Orthorhombic In2GaAlSb3As from first principles

This crystal was built from In2GaAlSb4 (Pmm2; itself made from InAlSb2 by substitution) by replacing 25% of the Sb by As in an ordered pattern.

How was it computed?
PBEsol: plane-wave DFT (VASP), gave the structure
PET-OMat-S: machine-learned potential, relaxed for itself

Computing times, on virtual CPUs of a shared server
Method | k-points | One run
PBEsol (VASP) | 5×3×4 | 2.3 min on 1 CPU
PET-OMat-S | n/a | under 1 s on 1 CPU
One run is the wall time to compute the 8-atom cell from scratch, at fixed geometry with those k-points, plus any analysis of its bands, orbitals and charges, which differs between methods.

Where are the atoms?
The crystal is orthorhombic (Pmm2). Its primitive cell in POSCAR format:
In2GaAlSb3As
1.0
4.3989 0 0
0 8.8369 0
0 0 6.2002
Al Ga In As Sb
1 1 2 1 3
Direct
0 0.5 0.0064
0 0 0.9784
0.5 0.2357 0.5094
0.5 0.7643 0.5094
0.5 0 0.7698
0 0.2424 0.2319
0.5 0.5 0.7626
0 0.7576 0.2319

Al has 4 Sb at 2.67 Å; In has 1 As at 2.64 and 3 Sb at 2.79 to 2.81 Å; Ga has 2 As at 2.55 and 2 Sb at 2.66 Å.

What does the calculation predict?
Method | Formation energy (eV/atom) | Volume per atom (Å³) | Bulk modulus (GPa)
PBEsol | −0.101 | 30.13 | 50
PET-OMat-S | −0.141 | 31.52 | 44

It has no band gap in PBEsol.

What is known of its stability?
At 0 K, PBEsol finds no imaginary vibration at the zone centre. Its PBEsol energy of mixing from In2GaAlSb4 and In2GaAlAs4 in the Pmm2 structure is +23 meV/atom.